Relaxed structures: Na2BePbP2

Biaxial strain was applied to Na2BePbP2 in the (0001) plane. Positive strain is tensile. Indices refer to the conventional cell of the ordered crystal (P3m1). The atoms and the rest of the lattice relaxed, so that the only stress is the imposed one.

Na2BePbP2 (P3m1), relaxed in HSE06 (VASP):
{"group": "P3m1", "cell": {"a": 3.802, "c": 10.479}, "sites": [["Be", "1b", "1/3", "2/3", 0.2116], ["Na", "1a", 0, 0, 0.4152], ["Na", "1a", 0, 0, 0.9971], ["P", "1b", "1/3", "2/3", 0.8154], ["P", "1c", "2/3", "1/3", 0.216], ["Pb", "1c", "2/3", "1/3", 0.6791]]}

Na2BePbP2 (P3m1), relaxed in r2SCAN+D3(BJ) (GPAW):
{"group": "P3m1", "cell": {"a": 3.797, "c": 10.244}, "sites": [["Be", "1b", "1/3", "2/3", 0.2108], ["Na", "1a", 0, 0, 0.4167], ["Na", "1a", 0, 0, 0.9986], ["P", "1b", "1/3", "2/3", 0.8167], ["P", "1c", "2/3", "1/3", 0.2155], ["Pb", "1c", "2/3", "1/3", 0.6761]]}

Na2BePbP2 (P3m1), relaxed in B1WC (VASP):
{"group": "P3m1", "cell": {"a": 3.784, "c": 10.402}, "sites": [["Be", "1b", "1/3", "2/3", 0.2112], ["Na", "1a", 0, 0, 0.4163], ["Na", "1a", 0, 0, 0.998], ["P", "1b", "1/3", "2/3", 0.8153], ["P", "1c", "2/3", "1/3", 0.2156], ["Pb", "1c", "2/3", "1/3", 0.6779]]}

Na2BePbP2 (P3m1), -1% biaxial strain in the (0001) plane, relaxed in HSE06 (VASP):
{"group": "P3m1", "cell": {"a": 3.765, "c": 10.517}, "sites": [["Be", "1b", "1/3", "2/3", 0.2119], ["Na", "1a", 0, 0, 0.4157], ["Na", "1a", 0, 0, 0.9977], ["P", "1b", "1/3", "2/3", 0.8151], ["P", "1c", "2/3", "1/3", 0.2161], ["Pb", "1c", "2/3", "1/3", 0.678]]}

Na2BePbP2 (P3m1), -1% biaxial strain in the (0001) plane, relaxed in PBEsol (VASP):
{"group": "P3m1", "cell": {"a": 3.756, "c": 10.425}, "sites": [["Be", "1b", "1/3", "2/3", 0.2115], ["Na", "1a", 0, 0, 0.4163], ["Na", "1a", 0, 0, 0.9988], ["P", "1b", "1/3", "2/3", 0.8161], ["P", "1c", "2/3", "1/3", 0.2156], ["Pb", "1c", "2/3", "1/3", 0.6761]]}

Na2BePbP2 (P3m1), -1% biaxial strain in the (0001) plane, relaxed in r2SCAN (VASP):
{"group": "P3m1", "cell": {"a": 3.777, "c": 10.424}, "sites": [["Be", "1b", "1/3", "2/3", 0.2117], ["Na", "1a", 0, 0, 0.4156], ["Na", "1a", 0, 0, 0.9979], ["P", "1b", "1/3", "2/3", 0.8163], ["P", "1c", "2/3", "1/3", 0.216], ["Pb", "1c", "2/3", "1/3", 0.677]]}

Na2BePbP2 (P3m1), -1% biaxial strain in the (0001) plane, relaxed in LDA (GPAW):
{"group": "P3m1", "cell": {"a": 3.721, "c": 10.211}, "sites": [["Be", "1b", "1/3", "2/3", 0.2112], ["Na", "1a", 0, 0, 0.4168], ["Na", "1a", 0, 0, 0.9996], ["P", "1b", "1/3", "2/3", 0.8167], ["P", "1c", "2/3", "1/3", 0.2154], ["Pb", "1c", "2/3", "1/3", 0.6746]]}

Na2BePbP2 (P3m1), -1% biaxial strain in the (0001) plane, relaxed in B1WC (VASP):
{"group": "P3m1", "cell": {"a": 3.746, "c": 10.447}, "sites": [["Be", "1b", "1/3", "2/3", 0.2117], ["Na", "1a", 0, 0, 0.417], ["Na", "1a", 0, 0, 0.9984], ["P", "1b", "1/3", "2/3", 0.8148], ["P", "1c", "2/3", "1/3", 0.2157], ["Pb", "1c", "2/3", "1/3", 0.6768]]}

Na2BePbP2 (P3m1), -2% biaxial strain in the (0001) plane, relaxed in HSE06 (VASP):
{"group": "P3m1", "cell": {"a": 3.727, "c": 10.556}, "sites": [["Be", "1b", "1/3", "2/3", 0.2123], ["Na", "1a", 0, 0, 0.4161], ["Na", "1a", 0, 0, 0.9982], ["P", "1b", "1/3", "2/3", 0.8147], ["P", "1c", "2/3", "1/3", 0.2161], ["Pb", "1c", "2/3", "1/3", 0.677]]}

Na2BePbP2 (P3m1), -2% biaxial strain in the (0001) plane, relaxed in PBEsol (VASP):
{"group": "P3m1", "cell": {"a": 3.718, "c": 10.473}, "sites": [["Be", "1b", "1/3", "2/3", 0.212], ["Na", "1a", 0, 0, 0.4167], ["Na", "1a", 0, 0, 0.9993], ["P", "1b", "1/3", "2/3", 0.8157], ["P", "1c", "2/3", "1/3", 0.2157], ["Pb", "1c", "2/3", "1/3", 0.675]]}

Na2BePbP2 (P3m1), -2% biaxial strain in the (0001) plane, relaxed in r2SCAN (VASP):
{"group": "P3m1", "cell": {"a": 3.739, "c": 10.461}, "sites": [["Be", "1b", "1/3", "2/3", 0.2118], ["Na", "1a", 0, 0, 0.4162], ["Na", "1a", 0, 0, 0.9988], ["P", "1b", "1/3", "2/3", 0.8158], ["P", "1c", "2/3", "1/3", 0.2159], ["Pb", "1c", "2/3", "1/3", 0.6758]]}

Na2BePbP2 (P3m1), -2% biaxial strain in the (0001) plane, relaxed in LDA (GPAW):
{"group": "P3m1", "cell": {"a": 3.683, "c": 10.262}, "sites": [["Be", "1b", "1/3", "2/3", 0.2117], ["Na", "1a", 0, 0, 0.0001], ["Na", "1a", 0, 0, 0.417], ["P", "1b", "1/3", "2/3", 0.8164], ["P", "1c", "2/3", "1/3", 0.2156], ["Pb", "1c", "2/3", "1/3", 0.6735]]}

Na2BePbP2 (P3m1), -2% biaxial strain in the (0001) plane, relaxed in r2SCAN+D3(BJ) (GPAW):
{"group": "P3m1", "cell": {"a": 3.722, "c": 10.336}, "sites": [["Be", "1b", "1/3", "2/3", 0.2117], ["Na", "1a", 0, 0, 0.4173], ["Na", "1a", 0, 0, 0.9995], ["P", "1b", "1/3", "2/3", 0.816], ["P", "1c", "2/3", "1/3", 0.2157], ["Pb", "1c", "2/3", "1/3", 0.6742]]}

Na2BePbP2 (P3m1), -2% biaxial strain in the (0001) plane, relaxed in B1WC (VASP):
{"group": "P3m1", "cell": {"a": 3.708, "c": 10.492}, "sites": [["Be", "1b", "1/3", "2/3", 0.212], ["Na", "1a", 0, 0, 0.4173], ["Na", "1a", 0, 0, 0.9989], ["P", "1b", "1/3", "2/3", 0.8145], ["P", "1c", "2/3", "1/3", 0.2158], ["Pb", "1c", "2/3", "1/3", 0.6758]]}

Na2BePbP2 (P3m1), -3% biaxial strain in the (0001) plane, relaxed in HSE06 (VASP):
{"group": "P3m1", "cell": {"a": 3.689, "c": 10.598}, "sites": [["Be", "1b", "1/3", "2/3", 0.2125], ["Na", "1a", 0, 0, 0.4164], ["Na", "1a", 0, 0, 0.9988], ["P", "1b", "1/3", "2/3", 0.8145], ["P", "1c", "2/3", "1/3", 0.2162], ["Pb", "1c", "2/3", "1/3", 0.676]]}

Na2BePbP2 (P3m1), -3% biaxial strain in the (0001) plane, relaxed in PBEsol (VASP):
{"group": "P3m1", "cell": {"a": 3.68, "c": 10.522}, "sites": [["Be", "1b", "1/3", "2/3", 0.2124], ["Na", "1a", 0, 0, 0.0005], ["Na", "1a", 0, 0, 0.4163], ["P", "1b", "1/3", "2/3", 0.8156], ["P", "1c", "2/3", "1/3", 0.2157], ["Pb", "1c", "2/3", "1/3", 0.6738]]}

Na2BePbP2 (P3m1), -3% biaxial strain in the (0001) plane, relaxed in r2SCAN (VASP):
{"group": "P3m1", "cell": {"a": 3.7, "c": 10.506}, "sites": [["Be", "1b", "1/3", "2/3", 0.2122], ["Na", "1a", 0, 0, 0.4163], ["Na", "1a", 0, 0, 0.9992], ["P", "1b", "1/3", "2/3", 0.8157], ["P", "1c", "2/3", "1/3", 0.216], ["Pb", "1c", "2/3", "1/3", 0.675]]}

Na2BePbP2 (P3m1), -3% biaxial strain in the (0001) plane, relaxed in LDA (GPAW):
{"group": "P3m1", "cell": {"a": 3.645, "c": 10.32}, "sites": [["Be", "1b", "1/3", "2/3", 0.2124], ["Na", "1a", 0, 0, 0.002], ["Na", "1a", 0, 0, 0.416], ["P", "1b", "1/3", "2/3", 0.8163], ["P", "1c", "2/3", "1/3", 0.2157], ["Pb", "1c", "2/3", "1/3", 0.6719]]}

Na2BePbP2 (P3m1), -3% biaxial strain in the (0001) plane, relaxed in B1WC (VASP):
{"group": "P3m1", "cell": {"a": 3.67, "c": 10.538}, "sites": [["Be", "1b", "1/3", "2/3", 0.2124], ["Na", "1a", 0, 0, 0.4174], ["Na", "1a", 0, 0, 0.9994], ["P", "1b", "1/3", "2/3", 0.8143], ["P", "1c", "2/3", "1/3", 0.216], ["Pb", "1c", "2/3", "1/3", 0.6749]]}

Na2BePbP2 (P3m1), -3% biaxial strain in the (0001) plane, other dimensions held, relaxed in HSE06 (VASP):
{"group": "P3m1", "cell": {"a": 3.689, "c": 10.476}, "sites": [["Be", "1b", "1/3", "2/3", 0.2122], ["Na", "1a", 0, 0, 0.4168], ["Na", "1a", 0, 0, 0.9992], ["P", "1b", "1/3", "2/3", 0.815], ["P", "1c", "2/3", "1/3", 0.216], ["Pb", "1c", "2/3", "1/3", 0.6753]]}

Na2BePbP2 (P3m1), -3% biaxial strain in the (0001) plane, other dimensions held, relaxed in PBEsol (VASP):
{"group": "P3m1", "cell": {"a": 3.68, "c": 10.376}, "sites": [["Be", "1b", "1/3", "2/3", 0.212], ["Na", "1a", 0, 0, 0.0007], ["Na", "1a", 0, 0, 0.4171], ["P", "1b", "1/3", "2/3", 0.8161], ["P", "1c", "2/3", "1/3", 0.2157], ["Pb", "1c", "2/3", "1/3", 0.6728]]}

Na2BePbP2 (P3m1), -3% biaxial strain in the (0001) plane, other dimensions held, relaxed in r2SCAN (VASP):
{"group": "P3m1", "cell": {"a": 3.7, "c": 10.383}, "sites": [["Be", "1b", "1/3", "2/3", 0.2119], ["Na", "1a", 0, 0, 0.4173], ["Na", "1a", 0, 0, 0.9996], ["P", "1b", "1/3", "2/3", 0.8158], ["P", "1c", "2/3", "1/3", 0.2159], ["Pb", "1c", "2/3", "1/3", 0.6738]]}

Na2BePbP2 (P3m1), -3% biaxial strain in the (0001) plane, other dimensions held, relaxed in LDA (GPAW):
{"group": "P3m1", "cell": {"a": 3.645, "c": 10.159}, "sites": [["Be", "1b", "1/3", "2/3", 0.2119], ["Na", "1a", 0, 0, 0.0016], ["Na", "1a", 0, 0, 0.4175], ["P", "1b", "1/3", "2/3", 0.8167], ["P", "1c", "2/3", "1/3", 0.2156], ["Pb", "1c", "2/3", "1/3", 0.6711]]}

Na2BePbP2 (P3m1), -3% biaxial strain in the (0001) plane, other dimensions held, relaxed in B1WC (VASP):
{"group": "P3m1", "cell": {"a": 3.67, "c": 10.4}, "sites": [["Be", "1b", "1/3", "2/3", 0.2122], ["Na", "1a", 0, 0, 0.418], ["Na", "1a", 0, 0, 0.9999], ["P", "1b", "1/3", "2/3", 0.8147], ["P", "1c", "2/3", "1/3", 0.2159], ["Pb", "1c", "2/3", "1/3", 0.6738]]}
